Relaxed structures: HfGa2

One point defect at a time was put into HfGa2: Hf-on-Ga antisite (site 3 of 3); Hf vacancy. The perfect cell has 36 atoms. Its lattice was held, and the atoms relaxed.

HfGa2 (Cmmm), relaxed in r2SCAN (VASP):
{"group": "Cmmm", "cell": {"a": 3.945, "b": 12.756, "c": 4.091}, "sites": [["Ga", "2a", 0, 0, 0], ["Ga", "2c", 0, 0.5, 0.5], ["Ga", "4j", 0, 0.1787, 0.5], ["Hf", "4i", 0, 0.3496, 0]]}

HfGa2 (Cmmm), relaxed in PBEsol (GPAW):
{"group": "Cmmm", "cell": {"a": 3.946, "b": 12.719, "c": 4.083}, "sites": [["Ga", "2a", 0, 0, 0], ["Ga", "2c", 0, 0.5, 0.5], ["Ga", "4j", 0, 0.1772, 0.5], ["Hf", "4i", 0, 0.3487, 0]]}

A neutral Hf-on-Ga antisite (site 3 of 3) in HfGa2 (Cmmm), 36-atom cell, relaxed in r2SCAN (VASP):
{"group": "Amm2", "cell": {"a": 8.182, "b": 11.834, "c": 12.756}, "sites": [["Ga", "2a", 0, 0, 0.1504], ["Ga", "2a", 0, 0, 0.5143], ["Ga", "2a", 0, 0, 0.8372], ["Ga", "2b", 0.5, 0, 0.5102], ["Ga", "2b", 0.5, 0, 0.8316], ["Ga", "4c", 0.2531, 0, 0.3285], ["Ga", "4d", 0, 0.1608, 0.3356], ["Ga", "4d", 0, 0.1637, 0.6572], ["Ga", "4d", 0, 0.1687, 0.0086], ["Ga", "4e", 0.5, 0.1655, 0.6534], ["Ga", "4e", 0.5, 0.1673, 0.014], ["Ga", "4e", 0.5, 0.1684, 0.3297], ["Ga", "8f", 0.2556, 0.1668, 0.8357], ["Hf", "2b", 0.5, 0, 0.167], ["Hf", "4c", 0.249, 0, 0.684], ["Hf", "4c", 0.2532, 0, 0.9848], ["Hf", "8f", 0.2387, 0.173, 0.1805], ["Hf", "8f", 0.2498, 0.1631, 0.4833]]}

A neutral Hf-on-Ga antisite (site 3 of 3) in HfGa2 (Cmmm), 36-atom cell, relaxed in PBEsol (GPAW):
{"group": "Amm2", "cell": {"a": 8.166, "b": 11.838, "c": 12.719}, "sites": [["Ga", "2a", 0, 0, 0.1522], ["Ga", "2a", 0, 0, 0.5127], ["Ga", "2a", 0, 0, 0.8369], ["Ga", "2b", 0.5, 0, 0.5084], ["Ga", "2b", 0.5, 0, 0.8317], ["Ga", "4c", 0.2529, 0, 0.3289], ["Ga", "4d", 0, 0.1615, 0.3353], ["Ga", "4d", 0, 0.1637, 0.6589], ["Ga", "4d", 0, 0.1686, 0.0076], ["Ga", "4e", 0.5, 0.1654, 0.6549], ["Ga", "4e", 0.5, 0.1675, 0.0122], ["Ga", "4e", 0.5, 0.1681, 0.3304], ["Ga", "8f", 0.2549, 0.1669, 0.8354], ["Hf", "2b", 0.5, 0, 0.1667], ["Hf", "4c", 0.2493, 0, 0.6831], ["Hf", "4c", 0.2534, 0, 0.9855], ["Hf", "8f", 0.2395, 0.1725, 0.1797], ["Hf", "8f", 0.2495, 0.1634, 0.4843]]}

A neutral Hf vacancy in HfGa2 (Cmmm), 36-atom cell, relaxed in r2SCAN (VASP):
{"group": "Amm2", "cell": {"a": 8.182, "b": 11.834, "c": 12.756}, "sites": [["Ga", "2a", 0, 0, 0.3304], ["Ga", "2b", 0.5, 0, 0.3287], ["Ga", "4c", 0.2406, 0, 0.8441], ["Ga", "4c", 0.2448, 0, 0.1488], ["Ga", "4c", 0.2508, 0, 0.5145], ["Ga", "4d", 0, 0.1573, 0.8498], ["Ga", "4e", 0.5, 0.1678, 0.8318], ["Ga", "8f", 0.2449, 0.1645, 0.0074], ["Ga", "8f", 0.2493, 0.1668, 0.3315], ["Ga", "8f", 0.2502, 0.1669, 0.6542], ["Hf", "2a", 0, 0, 0.69], ["Hf", "2b", 0.5, 0, 0.683], ["Hf", "2b", 0.5, 0, 0.9818], ["Hf", "4d", 0, 0.1618, 0.4849], ["Hf", "4d", 0, 0.1663, 0.181], ["Hf", "4e", 0.5, 0.1635, 0.4825], ["Hf", "4e", 0.5, 0.1667, 0.1773]]}

A neutral Hf vacancy in HfGa2 (Cmmm), 36-atom cell, relaxed in PBEsol (GPAW):
{"group": "Amm2", "cell": {"a": 8.166, "b": 11.838, "c": 12.719}, "sites": [["Ga", "2a", 0, 0, 0.3302], ["Ga", "2b", 0.5, 0, 0.3291], ["Ga", "4c", 0.2418, 0, 0.8431], ["Ga", "4c", 0.2448, 0, 0.151], ["Ga", "4c", 0.2509, 0, 0.5123], ["Ga", "4d", 0, 0.1579, 0.8479], ["Ga", "4e", 0.5, 0.1674, 0.832], ["Ga", "8f", 0.2445, 0.1643, 0.007], ["Ga", "8f", 0.2495, 0.1669, 0.3317], ["Ga", "8f", 0.25, 0.1666, 0.6559], ["Hf", "2a", 0, 0, 0.688], ["Hf", "2b", 0.5, 0, 0.6817], ["Hf", "2b", 0.5, 0, 0.9831], ["Hf", "4d", 0, 0.1623, 0.4853], ["Hf", "4d", 0, 0.1669, 0.1805], ["Hf", "4e", 0.5, 0.1641, 0.4836], ["Hf", "4e", 0.5, 0.1668, 0.1768]]}
